Relaxed structures: Si2GeSn

Shear strain was applied to Si2GeSn between [010] and [100]. The strain is the decrease of the right angle between them, in hundredths of a radian. Indices refer to the conventional cell of the ordered crystal (Cm). Only the atoms relaxed in the strained cells.

Si2GeSn (Cm), relaxed in PBEsol (VASP):
{"group": "Cm", "cell": {"a": 15.191, "b": 4.02, "c": 9.696, "beta": 105.87}, "sites": [["Ge", "2a", 0.1323, 0.5, 0.705], ["Ge", "2a", 0.2336, 0, 0.4302], ["Ge", "2a", 0.2843, 0, 0.0336], ["Si", "2a", 0.0451, 0, 0.6178], ["Si", "2a", 0.0853, 0.5, 0.1035], ["Si", "2a", 0.0944, 0, 0.2405], ["Si", "2a", 0.1936, 0.5, 0.9654], ["Si", "2a", 0.2455, 0.5, 0.5717], ["Si", "2a", 0.4806, 0.5, 0.3676], ["Sn", "2a", 0.3706, 0, 0.3098], ["Sn", "2a", 0.41, 0.5, 0.7287], ["Sn", "2a", 0.4248, 0, 0.9262]]}

Si2GeSn (Cm), +1.8% shear strain between [010] and [100], relaxed in PBEsol (VASP):
12
Lattice="-4.02 -0.0362 0 2.0783 7.6138 0.0005 -0.0238 -2.6515 -9.3267" pbc="T T T"
Si -2.007 0.363 -9.004
Sn 0.029 3.998 -8.638
Sn -1.983 4.279 -6.796
Ge -2.006 0.122 -6.576
Si 0.007 -0.954 -5.763
Si -1.994 2.196 -5.332
Ge 0.016 2.408 -4.011
Si -1.957 6.309 -3.428
Sn 0.057 4.808 -2.889
Si 0.017 0.796 -2.243
Si -1.994 1.003 -0.965
Ge 0.022 4.23 -0.313

Si2GeSn (Cm), +3.6% shear strain between [010] and [100], relaxed in PBEsol (VASP):
12
Lattice="-4.02 -0.0725 0 2.1465 7.6319 0.0005 -0.0476 -2.6515 -9.3267" pbc="T T T"
Si -2.005 0.345 -9.005
Sn 0.065 3.998 -8.638
Sn -1.948 4.26 -6.794
Ge -2.006 0.104 -6.577
Si 0.01 -0.954 -5.763
Si -1.979 2.177 -5.331
Ge 0.031 2.408 -4.01
Si -1.906 6.292 -3.429
Sn 0.112 4.808 -2.889
Si 0.032 0.795 -2.242
Si -1.978 0.985 -0.964
Ge 0.044 4.23 -0.314

Si2GeSn (Cm), +5.4% shear strain between [010] and [100], relaxed in PBEsol (VASP):
12
Lattice="-4.02 -0.1087 0 2.2148 7.65 0.0005 -0.0715 -2.6515 -9.3267" pbc="T T T"
Si -2 0.327 -9.005
Sn 0.1 3.998 -8.638
Sn -1.915 4.242 -6.794
Ge -2.007 0.086 -6.578
Si 0.013 -0.955 -5.763
Si -1.963 2.158 -5.331
Ge 0.046 2.408 -4.01
Si -1.855 6.275 -3.43
Sn 0.168 4.807 -2.888
Si 0.047 0.795 -2.242
Si -1.963 0.967 -0.964
Ge 0.069 4.231 -0.314
